SnHfO3 (Pnma)

SnHfO3 was modelled from PbZrO3 (Pm-3m) by replacing Zr by Hf, then relaxing it anew from a structure of space group Pnma, then replacing Pb by Sn.

We optimised the atoms and lattice with plane-wave PBEsol in VASP, keeping the symmetry. We then ran the hybrid HSE06@PBE (GPAW) on the result. For comparison we relaxed it with the machine-learned potential SevenNet-l3i5.

Computing times, on virtual CPUs of a shared server
Method | k-points | One run
PBEsol (VASP) | 4×3×4 | not given
r2SCAN+rVV10 (VASP) | 4×3×4 | not given
HSE06@PBE (GPAW) | 2×2×2 | 4.7 min on 8 CPUs
SevenNet-l3i5 | n/a | 1.2 s on 1 CPU
One run is the wall time to compute the 20-atom cell from scratch, at fixed geometry with those k-points, plus any analysis of its bands, orbitals and charges, which differs between methods.

The crystal is orthorhombic (Pnma). Its primitive cell in extended XYZ format, in Å:
20
Lattice="5.7759 0 0 0 8.1945 0 0 0 5.8201" pbc="T T T"
O 5.573 6.146 0.271
O 1.614 0.298 1.29
O 1.614 3.799 1.29
O 4.502 0.298 1.62
O 4.502 3.799 1.62
O 2.685 6.146 2.639
O 3.09 2.049 3.181
O 1.274 4.395 4.2
O 1.274 7.896 4.2
O 4.162 4.395 4.53
O 4.162 7.896 4.53
O 0.203 2.049 5.549
Hf 0 0 0
Hf 0 4.097 0
Hf 2.888 0 2.91
Hf 2.888 4.097 2.91
Sn 2.521 2.049 0.165
Sn 5.409 2.049 2.745
Sn 0.367 6.146 3.075
Sn 3.255 6.146 5.655

At 0 K, SevenNet-l3i5 finds no imaginary vibration in a supercell of 80 atoms.

Band gap (eV): PBEsol gives 2.27, HSE06@PBE gives 3.30
Formation energy (eV/atom): PBEsol gives −2.610, SevenNet-l3i5 gives −2.511
Volume per atom (Å³): PBEsol gives 13.77, SevenNet-l3i5 gives 14.38
Bulk modulus (GPa): SevenNet-l3i5 gives 115
Harmonic-mean electron mass (m_e): PBEsol gives 0.377

In PBEsol the gap is direct in this ordered cell; the valence edge is mainly O p and Sn s.